Crystal record: AuCu9Ga2 (P3m1)

AuCu9Ga2 was modelled from AuCu9In2 (P3m1; itself made from Cu by substitution) by replacing In by Ga.

Method
We optimised the atoms and lattice with plane-wave PBE in GPAW, keeping the symmetry. For comparison we relaxed it with the machine-learned potential SevenNet-l3i5.

Computing times, on virtual CPUs of a shared server
Method | k-points | One run
PBE (GPAW) | 12×12×1 | 1.9 min on 4 CPUs
SevenNet-l3i5 | n/a | under 1 s on 1 CPU
One run is the wall time to compute the 12-atom cell from scratch, at fixed geometry with those k-points, plus any analysis of its bands, orbitals and charges, which differs between methods.

The density of states is a broadened average over interpolated bands, and can be 20% or more from the value at the Fermi level itself.

Structure
{"space_group": "P3m1 (No. 156)", "abc_angstrom": [2.73, 2.73, 25.085], "angles": [90, 90, 120], "sites": [["Cu", "1a", 0, 0, 0.0055], ["Cu", "1b", 0.3333, 0.6667, 0.0858], ["Cu", "1a", 0, 0, 0.1661], ["Cu", "1c", 0.6667, 0.3333, 0.2467], ["Cu", "1a", 0, 0, 0.3274], ["Cu", "1a", 0, 0, 0.4938], ["Cu", "1c", 0.6667, 0.3333, 0.5737], ["Cu", "1b", 0.3333, 0.6667, 0.7583], ["Cu", "1c", 0.6667, 0.3333, 0.9247], ["Ga", "1b", 0.3333, 0.6667, 0.4106], ["Ga", "1a", 0, 0, 0.8412], ["Au", "1a", 0, 0, 0.6661]]}

Properties
Property | PBE | SevenNet-l3i5
Formation energy (eV/atom) | 0.032 | 0.034
Volume per atom (Å³) | 13.50 | 13.19
Bulk modulus (GPa) | n/a | 129
Density of states within 0.4 eV of E_F (states/eV per atom) | 0.30 | n/a

It has no band gap in PBE.

Stability
At 0 K, SevenNet-l3i5 finds no imaginary vibration at the zone centre. In PBE it is unstable against its elements.